Mg3Ag2In (P4/mmm)

Mg3Ag2In was built from Mg3Au2In (P4/mmm) by replacing Au by Ag.

How was it computed?
r2SCAN: meta-GGA DFT (our DFT code), gave the structure
HSE06: hybrid DFT (our DFT code), relaxed for itself
PBEsol: plane-wave DFT (VASP), relaxed for itself
MACE-MPA-0: machine-learned potential, relaxed for itself

Computing times, on virtual CPUs of a shared AMD EPYC server
Method | k-points | One run
r2SCAN (our DFT code) | 10×10×4 | 47 s on 1 CPU
r2SCAN (VASP) | 10×10×4 | not given
PBEsol (VASP) | 10×10×4 | not given
r2SCAN+SOC (our DFT code) | 10×10×4 | 75 s on 2 CPUs
HSE06 (our DFT code) | 8×8×3 | 43 s on 2 CPUs
MACE-MPA-0 | n/a | under 1 s on 1 CPU
One run is the wall time to compute the 6-atom cell from scratch, at fixed geometry with those k-points, plus any analysis of its bands, orbitals and charges, which differs between methods.

HSE06 tends to make a metal's bands too wide and its moments too large, so a GGA is often nearer to measurement. The density of states is a broadened average over interpolated bands, and can be 20% or more from the value at the Fermi level itself.

Where are the atoms?
The crystal is tetragonal (P4/mmm). Its primitive cell in extended XYZ format, in Å:
6
Lattice="3.3107 0 0 0 3.3107 0 0 0 10.6761" pbc="T T T"
Mg 0 0 0
Mg 0 0 3.298
Mg 0 0 7.378
In 1.655 1.655 5.338
Ag 1.655 1.655 1.64
Ag 1.655 1.655 9.036

What is known of its stability?
At 0 K, r2SCAN finds no imaginary vibration at the zone centre.

What does the calculation predict?
Property | r2SCAN | HSE06 | PBEsol | MACE-MPA-0
Formation energy (eV/atom) | −0.182 | −0.189 | −0.205 | −0.198
Volume per atom (Å³) | 19.50 | 19.88 | 19.18 | 20.04
Bulk modulus (GPa) | n/a | 55 | 61 | 48
Density of states at E_F (states/eV per atom) | 0.26 | 0.28 | 0.28 | n/a
Highest phonon at Γ (cm⁻¹) | 238 | 248 | 241 | 220

It has no band gap in r2SCAN. It has none in HSE06 either.